Relaxed structures: Pt3S2Se4

In a sheet of Pt3S2Se4, a fraction x of the Se atoms was replaced by Te. Every composition used one cell of 9 atoms with 4 of these sites, and the atoms and the in-plane lattice relaxed.

A sheet of Pt3S2TeSe3, relaxed in r2SCAN (VASP):
9
Lattice="-9.7368 0.0033 0 0.6955 -3.6173 0 0 0 15.859" pbc="T T F"
Te -6.98 -3.218 6.326
Se -4.091 -0.787 6.688
S -0.758 -2.021 6.821
Pt -6.257 -1.203 7.863
Pt -0.031 -0.006 7.915
Pt -2.751 -2.404 8.052
S -8.325 -1.601 9.013
Se -4.912 -2.82 9.285
Se -2.06 -0.396 9.403

A sheet of Pt3S2TeSe3, relaxed in PBEsol (VASP):
9
Lattice="-9.7226 0.0013 0 0.6938 -3.6082 0 0 0 15.859" pbc="T T F"
Te -6.973 -3.212 6.34
Se -4.086 -0.786 6.709
S -0.756 -2.016 6.847
Pt -6.249 -1.201 7.865
Pt -0.031 -0.006 7.916
Pt -2.746 -2.399 8.053
S -8.313 -1.598 8.987
Se -4.906 -2.814 9.263
Se -2.055 -0.395 9.385

A sheet of Pt3S2Te2Se2, relaxed in r2SCAN (VASP):
9
Lattice="-9.824 0.0078 0 0.7034 -3.6583 0 0 0 15.9029" pbc="T T F"
Te -7.039 -3.25 6.3
Se -4.123 -0.793 6.665
S -0.767 -2.044 6.906
Pt -6.315 -1.214 7.823
Pt 0 0 7.951
Pt -2.806 -2.436 8.08
S -8.353 -1.606 8.996
Se -4.998 -2.858 9.238
Te -2.081 -0.4 9.602

A sheet of Pt3S2Te2Se2, relaxed in PBEsol (VASP):
9
Lattice="-9.8069 0.0048 0 0.7011 -3.646 0 0 0 15.9029" pbc="T T F"
Te -7.033 -3.243 6.316
Se -4.117 -0.792 6.686
S -0.766 -2.038 6.932
Pt -6.304 -1.212 7.824
Pt 0 0 7.951
Pt -2.801 -2.429 8.079
S -8.34 -1.604 8.97
Se -4.989 -2.85 9.217
Te -2.073 -0.399 9.587

A sheet of Pt3S2Te3Se, relaxed in r2SCAN (VASP):
9
Lattice="-9.9397 0.0087 0 0.712 -3.7029 0 0 0 15.9467" pbc="T T F"
Te -7.188 -3.302 6.36
Te -4.149 -0.798 6.514
S -0.732 -2.061 7.003
Pt -6.425 -1.235 7.819
Pt -9.225 -3.694 8.043
Pt -2.803 -2.459 8.096
S -8.452 -1.625 9.074
Se -5.045 -2.89 9.183
Te -2.119 -0.407 9.669

A sheet of Pt3S2Te3Se, relaxed in PBEsol (VASP):
9
Lattice="-9.9181 0.0054 0 0.7092 -3.6884 0 0 0 15.9467" pbc="T T F"
Te -7.176 -3.292 6.376
Te -4.143 -0.797 6.532
S -0.73 -2.053 7.028
Pt -6.413 -1.233 7.823
Pt -9.207 -3.683 8.043
Pt -2.797 -2.45 8.097
S -8.435 -1.622 9.047
Se -5.034 -2.88 9.164
Te -2.111 -0.406 9.652

A sheet of Pt3S2Te4, relaxed in r2SCAN (VASP):
9
Lattice="-10.065 0.0075 0 0.7205 -3.747 0 0 0 15.9906" pbc="T T F"
Te -7.27 -3.341 6.336
Te -4.215 -0.81 6.617
S -0.739 -2.085 6.967
Pt -6.544 -1.258 7.848
Pt 0 0 7.995
Pt -2.8 -2.481 8.142
S -8.605 -1.655 9.024
Te -5.13 -2.929 9.374
Te -2.075 -0.399 9.655

A sheet of Pt3S2Te4, relaxed in PBEsol (VASP):
9
Lattice="-10.041 0.0038 0 0.7174 -3.7309 0 0 0 15.9906" pbc="T T F"
Te -7.255 -3.329 6.353
Te -4.209 -0.809 6.634
S -0.737 -2.076 6.993
Pt -6.532 -1.256 7.85
Pt 0 0 7.995
Pt -2.792 -2.471 8.141
S -8.586 -1.651 8.998
Te -5.115 -2.918 9.356
Te -2.069 -0.398 9.638
